Relaxed structures: Co3S4

The amount of Ni in Co3S4 was varied, by putting it in place of one Co atom (4-fold site) in cells of 28 and 14 atoms. In each cell the atoms and the lattice relaxed.

Co3S4 (Fd-3m), relaxed in LDA (Quantum ESPRESSO):
{"group": "Fd-3m", "origin": 2, "cell": {"a": 9.064}, "sites": [["Co", "8b", 0.125, 0.125, 0.625], ["Co", "16c", 0, 0, 0], ["S", "32e", 0.0068, 0.0068, 0.2432]]}

Ni substituting for Co (4-fold site) in Co3S4 (Fd-3m), 8.33% Ni, relaxed in PBEsol (VASP):
{"group": "P-4m2", "cell": {"a": 6.479, "c": 9.15}, "sites": [["Co", "1a", 0, 0, 0], ["Co", "2g", 0, 0.5, 0.7496], ["Co", "4j", 0, 0.2487, 0.3755], ["Co", "4k", 0.2509, 0.5, 0.1242], ["Ni", "1c", 0.5, 0.5, 0.5], ["S", "4j", 0, 0.2362, 0.6183], ["S", "4j", 0, 0.2642, 0.1316], ["S", "4k", 0.2311, 0.5, 0.3656], ["S", "4k", 0.2639, 0.5, 0.8815]]}

Ni substituting for Co (4-fold site) in Co3S4 (Fd-3m), 8.33% Ni, relaxed in LDA (SIESTA):
{"group": "P-4m2", "cell": {"a": 6.446, "c": 9.103}, "sites": [["Co", "1a", 0, 0, 0], ["Co", "2g", 0, 0.5, 0.7497], ["Co", "4j", 0, 0.2472, 0.3764], ["Co", "4k", 0.2526, 0.5, 0.1236], ["Ni", "1c", 0.5, 0.5, 0.5], ["S", "4j", 0, 0.2374, 0.619], ["S", "4j", 0, 0.2641, 0.1315], ["S", "4k", 0.2314, 0.5, 0.3657], ["S", "4k", 0.2628, 0.5, 0.881]]}

Ni substituting for Co (4-fold site) in Co3S4 (Fd-3m), 16.7% Ni, relaxed in PBEsol (VASP):
{"group": "F-43m", "cell": {"a": 9.17}, "sites": [["Co", "4b", 0, 0, 0.5], ["Co", "16e", 0.1254, 0.1254, 0.8746], ["Ni", "4c", 0.25, 0.25, 0.25], ["S", "16e", 0.1158, 0.1158, 0.1158], ["S", "16e", 0.1318, 0.1318, 0.6318]]}

Ni substituting for Co (4-fold site) in Co3S4 (Fd-3m), 16.7% Ni, relaxed in LDA (Quantum ESPRESSO):
{"group": "F-43m", "cell": {"a": 9.087}, "sites": [["Co", "4b", 0, 0, 0.5], ["Co", "16e", 0.1256, 0.1256, 0.8744], ["Ni", "4c", 0.25, 0.25, 0.25], ["S", "16e", 0.116, 0.116, 0.116], ["S", "16e", 0.1315, 0.1315, 0.6315]]}

Ni substituting for Co (4-fold site) in Co3S4 (Fd-3m), 16.7% Ni, relaxed in r2SCAN (GPAW):
{"group": "F-43m", "cell": {"a": 9.299}, "sites": [["Co", "4b", 0, 0, 0.5], ["Co", "16e", 0.1243, 0.1243, 0.1243], ["Ni", "4d", 0.25, 0.25, 0.75], ["S", "16e", 0.116, 0.116, 0.884], ["S", "16e", 0.1324, 0.1324, 0.3676]]}
